Relaxed structures: Sc3Pt2Ag3

In Sc3Pt2Ag3, a fraction x of the Sc atoms was replaced by Hf. Every composition used one cell of 8 atoms with 3 of these sites, and the atoms and the lattice relaxed.

Sc3Pt2Ag3 (P-62m), relaxed in r2SCAN (our DFT code):
{"group": "P-62m", "cell": {"a": 7.297, "c": 3.27}, "sites": [["Ag", "3g", 0, 0.2242, 0.5], ["Pt", "2d", "1/3", "2/3", 0.5], ["Sc", "3f", 0, 0.5816, 0]]}

Sc3Pt2Ag3 (P-62m), relaxed in PBEsol (our DFT code):
{"group": "P-62m", "cell": {"a": 7.235, "c": 3.23}, "sites": [["Ag", "3g", 0, 0.2253, 0.5], ["Pt", "2d", "1/3", "2/3", 0.5], ["Sc", "3f", 0, 0.5854, 0]]}

Sc3Pt2Ag3 (P-62m), relaxed in r2SCAN-L (VASP):
{"group": "P-62m", "cell": {"a": 7.343, "c": 3.274}, "sites": [["Ag", "3g", 0, 0.2242, 0.5], ["Pt", "2d", "1/3", "2/3", 0.5], ["Sc", "3f", 0, 0.5815, 0]]}

Sc3Pt2Ag3 (P-62m), relaxed in HSE06 (our DFT code):
{"group": "P-62m", "cell": {"a": 7.328, "c": 3.283}, "sites": [["Ag", "3g", 0, 0.2253, 0.5], ["Pt", "2d", "1/3", "2/3", 0.5], ["Sc", "3f", 0, 0.5799, 0]]}

HfSc2Pt2Ag3 (Amm2), relaxed in PBEsol (our DFT code):
{"group": "Amm2", "cell": {"a": 3.232, "b": 12.532, "c": 7.254}, "sites": [["Ag", "2b", 0.5, 0, 0.7746], ["Ag", "4e", 0.5, 0.1124, 0.113], ["Hf", "2a", 0, 0, 0.4135], ["Pt", "4e", 0.5, 0.1655, 0.5001], ["Sc", "4d", 0, 0.2074, 0.7929]]}

HfSc2Pt2Ag3 (Amm2), relaxed in r2SCAN-L (VASP):
{"group": "Amm2", "cell": {"a": 3.262, "b": 12.707, "c": 7.367}, "sites": [["Ag", "2b", 0.5, 0, 0.776], ["Ag", "4e", 0.5, 0.1118, 0.1125], ["Hf", "2a", 0, 0, 0.4172], ["Pt", "4e", 0.5, 0.1648, 0.4998], ["Sc", "4d", 0, 0.2093, 0.7912]]}

HfSc2Pt2Ag3 (Amm2), relaxed in HSE06 (our DFT code):
{"group": "Amm2", "cell": {"a": 3.287, "b": 12.667, "c": 7.34}, "sites": [["Ag", "2b", 0.5, 0, 0.7758], ["Ag", "4e", 0.5, 0.1124, 0.1127], ["Hf", "2a", 0, 0, 0.4202], ["Pt", "4e", 0.5, 0.1647, 0.4998], ["Sc", "4d", 0, 0.211, 0.7894]]}

Hf2ScPt2Ag3 (Amm2), relaxed in PBEsol (our DFT code):
{"group": "Amm2", "cell": {"a": 3.241, "b": 12.579, "c": 7.233}, "sites": [["Ag", "2b", 0.5, 0, 0.7745], ["Ag", "4e", 0.5, 0.1132, 0.1124], ["Hf", "4d", 0, 0.2074, 0.7926], ["Pt", "4e", 0.5, 0.1675, 0.5005], ["Sc", "2a", 0, 0, 0.4146]]}

Hf2ScPt2Ag3 (Amm2), relaxed in r2SCAN-L (VASP):
{"group": "Amm2", "cell": {"a": 3.26, "b": 12.772, "c": 7.334}, "sites": [["Ag", "2b", 0.5, 0, 0.7758], ["Ag", "4e", 0.5, 0.1124, 0.1117], ["Hf", "4d", 0, 0.2092, 0.7905], ["Pt", "4e", 0.5, 0.1681, 0.5005], ["Sc", "2a", 0, 0, 0.4188]]}

Hf3Pt2Ag3 (P-62m), relaxed in PBEsol (our DFT code):
{"group": "P-62m", "cell": {"a": 7.195, "c": 3.292}, "sites": [["Ag", "3g", 0, 0.2281, 0.5], ["Hf", "3f", 0, 0.5885, 0], ["Pt", "2d", "1/3", "2/3", 0.5]]}

Hf3Pt2Ag3 (P-62m), relaxed in r2SCAN-L (VASP):
{"group": "P-62m", "cell": {"a": 7.287, "c": 3.315}, "sites": [["Ag", "3g", 0, 0.2264, 0.5], ["Hf", "3f", 0, 0.5841, 0], ["Pt", "2d", "1/3", "2/3", 0.5]]}

Hf3Pt2Ag3 (P-62m), relaxed in HSE06 (our DFT code):
{"group": "P-62m", "cell": {"a": 7.303, "c": 3.304}, "sites": [["Ag", "3g", 0, 0.2276, 0.5], ["Hf", "3f", 0, 0.5808, 0], ["Pt", "2d", "1/3", "2/3", 0.5]]}
